Relaxed structures: Cs2GeCl6

One point defect at a time was put into Cs2GeCl6: Ge vacancy; Cs interstitial. The perfect cell has 36 atoms. Its lattice was held, and the atoms relaxed.

A neutral Ge vacancy in Cs2GeCl6 (Fm-3m), 36-atom cell, relaxed in PBEsol (GPAW):
{"group": "P2/m", "cell": {"a": 10.163, "b": 10.163, "c": 10.163, "beta": 90.0}, "sites": [["Cl", "2i", 0, 0.2744, 0], ["Cl", "2j", 0.5, 0.2691, 0], ["Cl", "2k", 0, 0.2691, 0.5], ["Cl", "2l", 0.5, 0.2266, 0.5], ["Cl", "2m", 0.0613, 0, 0.1931], ["Cl", "2m", 0.2006, 0, 0.0557], ["Cl", "2m", 0.2716, 0, 0.5005], ["Cl", "2m", 0.4986, 0, 0.7285], ["Cl", "2n", 0.0068, 0.5, 0.276], ["Cl", "2n", 0.2288, 0.5, 0.51], ["Cl", "2n", 0.276, 0.5, 0.0068], ["Cl", "2n", 0.4899, 0.5, 0.7712], ["Cs", "4o", 0.2343, 0.2577, 0.7655], ["Cs", "4o", 0.2562, 0.2701, 0.2559], ["Ge", "1e", 0.5, 0.5, 0], ["Ge", "1f", 0, 0.5, 0.5], ["Ge", "1g", 0.5, 0, 0.5]]}

A neutral Cs interstitial in Cs2GeCl6 (Fm-3m), 36-atom cell, spin-polarized, relaxed in PBEsol (GPAW):
{"group": "Pm-3m", "cell": {"a": 10.163}, "sites": [["Cl", "6e", 0, 0, 0.2396], ["Cl", "6f", 0.2199, 0.5, 0.5], ["Cl", "12h", 0, 0.2719, 0.5], ["Cs", "1b", 0.5, 0.5, 0.5], ["Cs", "8g", 0.2395, 0.2395, 0.2395], ["Ge", "1a", 0, 0, 0], ["Ge", "3c", 0, 0.5, 0.5]]}
